Relaxed structures: Pd9ZnBi2

The amount of Cd in Pd9ZnBi2 was varied, by putting it in place of one Pd atom (site 4 of 4) in cells of 24 and 12 atoms. In each cell the atoms and the lattice relaxed.

Pd9ZnBi2 (P4/mmm), relaxed in LDA (VASP):
{"group": "P4/mmm", "cell": {"a": 3.981, "c": 11.788}, "sites": [["Bi", "2h", 0.5, 0.5, 0.3198], ["Pd", "1a", 0, 0, 0], ["Pd", "2e", 0, 0.5, 0.5], ["Pd", "2g", 0, 0, 0.3321], ["Pd", "4i", 0, 0.5, 0.1535], ["Zn", "1c", 0.5, 0.5, 0]]}

Pd9ZnBi2 (P4/mmm), relaxed in HSE06 (our DFT code):
{"group": "P4/mmm", "cell": {"a": 4.031, "c": 11.999}, "sites": [["Bi", "2h", 0.5, 0.5, 0.3196], ["Pd", "1a", 0, 0, 0], ["Pd", "2e", 0, 0.5, 0.5], ["Pd", "2g", 0, 0, 0.3331], ["Pd", "4i", 0, 0.5, 0.1564], ["Zn", "1c", 0.5, 0.5, 0]]}

Cd substituting for Pd (site 4 of 4) in Pd9ZnBi2 (P4/mmm), 5.56% Cd, relaxed in r2SCAN (our DFT code):
24
Lattice="4.1106 3.995 0 4.1106 -3.995 0 0 -3.995 -12.0873" pbc="T T T"
Cd 4.111 -5.993 -10.377
Pd 2.055 -3.995 -10.245
Pd 6.166 -3.995 -10.245
Pd 4.111 -1.998 -10.151
Pd 4.111 -4.171 -8.105
Bi 2.195 -1.998 -8.099
Bi 6.026 -1.998 -8.099
Pd 4.111 0.176 -8.105
Pd 4.111 -1.998 -6.047
Pd 2.055 0 -6.034
Pd 6.166 0 -6.034
Pd 4.111 1.998 -5.949
Pd 4.111 -3.943 -4.001
Pd 4.111 -0.052 -4.001
Bi 2.056 -1.998 -3.863
Bi 6.165 -1.998 -3.863
Pd 4.111 1.998 -1.973
Pd 2.055 0 -1.858
Pd 6.166 0 -1.858
Pd 4.111 -1.998 -1.79
Zn 2.213 1.998 -0.067
Zn 6.009 1.998 -0.067
Pd 4.111 0.068 -0.021
Pd 4.111 3.927 -0.021

Cd substituting for Pd (site 4 of 4) in Pd9ZnBi2 (P4/mmm), 5.56% Cd, relaxed in PBEsol (our DFT code):
24
Lattice="4.067 3.9671 0 4.067 -3.9671 0 0 -3.9671 -11.9995" pbc="T T T"
Cd 4.067 -5.951 -10.284
Pd 2.034 -3.967 -10.158
Pd 6.101 -3.967 -10.158
Pd 4.067 -1.984 -10.089
Pd 4.067 -4.121 -8.037
Bi 2.165 -1.984 -8.044
Bi 5.969 -1.984 -8.044
Pd 4.067 0.154 -8.037
Pd 4.067 -1.984 -5.992
Pd 2.034 0 -5.987
Pd 6.101 0 -5.987
Pd 4.067 1.984 -5.923
Pd 4.067 -3.928 -3.975
Pd 4.067 -0.039 -3.975
Bi 2.034 -1.984 -3.839
Bi 6.1 -1.984 -3.839
Pd 2.034 0 -1.852
Pd 6.101 0 -1.852
Pd 4.067 1.984 -1.948
Pd 4.067 -1.984 -1.797
Zn 2.168 1.984 -0.065
Zn 5.966 1.984 -0.065
Pd 4.067 0.057 -0.023
Pd 4.067 3.91 -0.023

Cd substituting for Pd (site 4 of 4) in Pd9ZnBi2 (P4/mmm), 5.56% Cd, relaxed in HSE06 (our DFT code):
24
Lattice="4.1103 3.9876 0 4.1103 -3.9876 0 0 -3.9876 -12.084" pbc="T T T"
Cd 4.11 -5.981 -10.358
Pd 2.055 -3.988 -10.21
Pd 6.165 -3.988 -10.21
Pd 4.11 -1.994 -10.118
Pd 4.11 -4.179 -8.094
Bi 2.204 -1.994 -8.083
Bi 6.016 -1.994 -8.083
Pd 4.11 0.191 -8.094
Pd 4.11 -1.994 -6.053
Pd 2.055 0 -6.035
Pd 6.165 0 -6.035
Pd 4.11 1.994 -5.928
Pd 4.11 -3.925 -4.007
Pd 4.11 -0.063 -4.007
Bi 2.052 -1.994 -3.869
Bi 6.168 -1.994 -3.869
Pd 4.11 1.994 -1.998
Pd 2.055 0 -1.89
Pd 6.165 0 -1.89
Pd 4.11 -1.994 -1.82
Zn 2.218 1.994 -0.074
Zn 6.003 1.994 -0.074
Pd 4.11 0.062 -0.021
Pd 4.11 3.926 -0.021

Cd substituting for Pd (site 4 of 4) in Pd9ZnBi2 (P4/mmm), 11.1% Cd, relaxed in r2SCAN (our DFT code):
12
Lattice="4.1609 0 0 0 3.9255 0 0 0 12.3519" pbc="T T T"
Pd 2.08 0 1.839
Cd 0 1.963 1.848
Pd 0 0 3.989
Bi 2.08 1.963 4.236
Pd 0 1.963 6.196
Pd 2.08 0 6.295
Pd 0 0 8.285
Bi 2.08 1.963 8.408
Pd 0 1.963 10.404
Pd 2.08 0 10.457
Zn 2.08 1.963 12.201
Pd 0 0 12.305

Cd substituting for Pd (site 4 of 4) in Pd9ZnBi2 (P4/mmm), 11.1% Cd, relaxed in PBEsol (our DFT code):
12
Lattice="4.1009 0 0 0 3.9393 0 0 0 12.161" pbc="T T T"
Pd 2.05 0 1.844
Cd 0 1.97 1.817
Pd 0 0 3.974
Bi 2.05 1.97 4.145
Pd 0 1.97 6.124
Pd 2.05 0 6.165
Pd 0 0 8.152
Bi 2.05 1.97 8.263
Pd 0 1.97 10.241
Pd 2.05 0 10.275
Zn 2.05 1.97 12.014
Pd 0 0 12.113

Cd substituting for Pd (site 4 of 4) in Pd9ZnBi2 (P4/mmm), 11.1% Cd, relaxed in LDA (VASP):
12
Lattice="4.0644 0 0 0 3.916 0 0 0 12.0651" pbc="T T T"
Pd 2.032 0 1.826
Cd 0 1.958 1.796
Pd 0 0 3.941
Bi 2.032 1.958 4.108
Pd 2.032 0 6.115
Pd 0 1.958 6.078
Pd 0 0 8.088
Bi 2.032 1.958 8.201
Pd 2.032 0 10.2
Pd 0 1.958 10.165
Zn 2.032 1.958 11.923
Pd 0 0 12.014

Cd substituting for Pd (site 4 of 4) in Pd9ZnBi2 (P4/mmm), 11.1% Cd, relaxed in HSE06 (our DFT code):
12
Lattice="4.1761 0 0 0 3.8945 0 0 0 12.3997" pbc="T T T"
Pd 2.088 0 1.873
Cd 0 1.947 1.874
Pd 0 0 4.012
Bi 2.088 1.947 4.278
Pd 0 1.947 6.208
Pd 2.088 0 6.341
Pd 0 0 8.31
Bi 2.088 1.947 8.436
Pd 0 1.947 10.416
Pd 2.088 0 10.463
Zn 2.088 1.947 12.235
Pd 0 0 12.351
